ZrVS4 (Cm)

This crystal was modelled from ZrMoS4 (Cm; itself made from MoS2 by substitution) by replacing Mo by V.

Method
The geometry is from r2SCAN+D3(BJ) (our DFT code, 500 eV cutoff) under symmetry constraints. Values from the hybrid HSE06+D3(BJ) (our DFT code) and rVV10 (our DFT code) follow a separate relaxation.

Computing times, on virtual CPUs of a shared AMD EPYC server
Method | k-points | One run
r2SCAN+D3(BJ) (our DFT code) | 10×6×10 | 1.9 min on 2 CPUs
rVV10 (our DFT code) | 10×6×10 | 1.9 min on 1 CPU
r2SCAN+D3(BJ)+SOC (VASP) | 10×6×10 | not given
HSE06+D3(BJ) (our DFT code) | 8×5×8 | 2.1 min on 6 CPUs
PBEsol+DMFT (w2dynamics) | 10×6×10 | not given
One run is the wall time to compute the 6-atom cell from scratch, at fixed geometry with those k-points, plus any analysis of its bands, orbitals and charges, which differs between methods. DMFT's k-points and times are for primitive cells, which can have fewer atoms, and one run covers its bands and all the iterations of its loop.

r2SCAN+D3(BJ) tends to overstate a metal's moments. The formation energy's elemental references include the S8 molecule. HSE06+D3(BJ) (our DFT code): In tests on layered crystals, this functional made a layer's own lattice about 1% too small, and put the layers about 3% too close. HSE06+D3(BJ) tends to make a metal's bands too wide and its moments too large, so a GGA is often nearer to measurement. The density of states is a broadened average over interpolated bands, and can be 20% or more from the value at the Fermi level itself. The spins were started parallel, and another order may lie lower.

Structure
Monoclinic, Cm (No. 8), with a = 11.962 Å, b = 3.388 Å, c = 5.896 Å, β = 100.0°
S 2a (0.8760, 0, 0.310), 2a (0.1243, 0, 0.396), 2a (0.3687, 0, 0.767), 2a (0.6318, 0, 0.863)
Zr 2a (0.9995, 0, 0.993)
V 2a (0.5017, 0, 0.504)

Properties
Property | Method and value
Formation energy (eV/atom) | r2SCAN+D3(BJ) gives −1.314, HSE06+D3(BJ) gives −1.321, rVV10 gives −1.181
Spin moment per atom (μB) | r2SCAN+D3(BJ) gives 0.19, HSE06+D3(BJ) gives 0.17, rVV10 gives 0.19
Volume per atom (Å³) | r2SCAN+D3(BJ) gives 19.62, HSE06+D3(BJ) gives 18.76, rVV10 gives 20.18
Bulk modulus (GPa) | HSE06+D3(BJ) gives 49, rVV10 gives 48
Density of states at E_F (states/eV per atom) | r2SCAN+D3(BJ) gives 0.33, HSE06+D3(BJ) gives 0.14, rVV10 gives 0.43

It has no band gap in r2SCAN+D3(BJ), and the states at the Fermi level are mainly S p and V d. It has none in HSE06+D3(BJ) either. Dynamical mean-field theory (PBEsol+DMFT in w2dynamics; U = 4.9 eV and J = 0.64 eV on V d; a static U of 3 eV on S p) describes the paramagnet at 600 K. Such results depend on U and J, and some true Mott insulators stay metals. The paramagnet is a metal whose quasiparticles are damped, so its mass enhancement is rough. It has a mass enhancement of 1.8 and unscreened d moments of up to 0.8 μB.

Stability
At 0 K, r2SCAN+D3(BJ) finds no imaginary vibration at the zone centre.